Relaxed structures: Ga2PSb

Biaxial strain was applied to Ga2PSb in the (11-20) plane. Positive strain is tensile. Indices refer to the conventional cell of the ordered crystal (R3m). On the cubic axes of the simpler crystal in which P and Sb aren't told apart, (11-20) is of the type {110}. The atoms and the rest of the lattice relaxed, so that the only stress is the imposed one.

Ga2PSb (R3m), -1.2% biaxial strain in the (11-20) plane, relaxed in PBE (VASP):
{"group": "Cm", "cell": {"a": 7.099, "b": 4.181, "c": 13.608, "beta": 100.01}, "sites": [["Ga", "2a", 0.0085, 0, 0.0227], ["Ga", "2a", 0.2498, 0.5, 0.2503], ["Ga", "2a", 0.2523, 0, 0.7493], ["Ga", "2a", 0.493, 0, 0.4772], ["P", "2a", 0.1908, 0.5, 0.0727], ["P", "2a", 0.4324, 0, 0.3013], ["Sb", "2a", 0.1821, 0, 0.5527], ["Sb", "2a", 0.4411, 0.5, 0.8238]]}

Ga2PSb (R3m), -2.4% biaxial strain in the (11-20) plane, relaxed in PBE (VASP):
{"group": "Cm", "cell": {"a": 7.013, "b": 4.213, "c": 13.442, "beta": 100.01}, "sites": [["Ga", "2a", 0.0101, 0, 0.0231], ["Ga", "2a", 0.2495, 0.5, 0.2506], ["Ga", "2a", 0.2551, 0, 0.7497], ["Ga", "2a", 0.4935, 0, 0.4777], ["P", "2a", 0.1907, 0.5, 0.0721], ["P", "2a", 0.4305, 0, 0.3008], ["Sb", "2a", 0.1796, 0, 0.5524], ["Sb", "2a", 0.441, 0.5, 0.8236]]}

Ga2PSb (R3m), -3.6% biaxial strain in the (11-20) plane, relaxed in PBE (VASP):
{"group": "Cm", "cell": {"a": 6.927, "b": 4.25, "c": 13.277, "beta": 100.01}, "sites": [["Ga", "2a", 0.0121, 0, 0.0236], ["Ga", "2a", 0.2491, 0.5, 0.251], ["Ga", "2a", 0.2587, 0, 0.7502], ["Ga", "2a", 0.4937, 0, 0.4781], ["P", "2a", 0.1905, 0.5, 0.0715], ["P", "2a", 0.428, 0, 0.3], ["Sb", "2a", 0.1766, 0, 0.5521], ["Sb", "2a", 0.4413, 0.5, 0.8234]]}

Ga2PSb (R3m), -3.6% biaxial strain in the (11-20) plane, other dimensions held, relaxed in PBE (VASP):
{"group": "Cm", "cell": {"a": 6.927, "b": 4.148, "c": 13.277, "beta": 100.01}, "sites": [["Ga", "2a", 0.0108, 0, 0.0236], ["Ga", "2a", 0.2497, 0.5, 0.2507], ["Ga", "2a", 0.2554, 0, 0.7497], ["Ga", "2a", 0.4927, 0, 0.4773], ["P", "2a", 0.1907, 0.5, 0.0718], ["P", "2a", 0.4299, 0, 0.3], ["Sb", "2a", 0.1791, 0, 0.5527], ["Sb", "2a", 0.4416, 0.5, 0.8243]]}
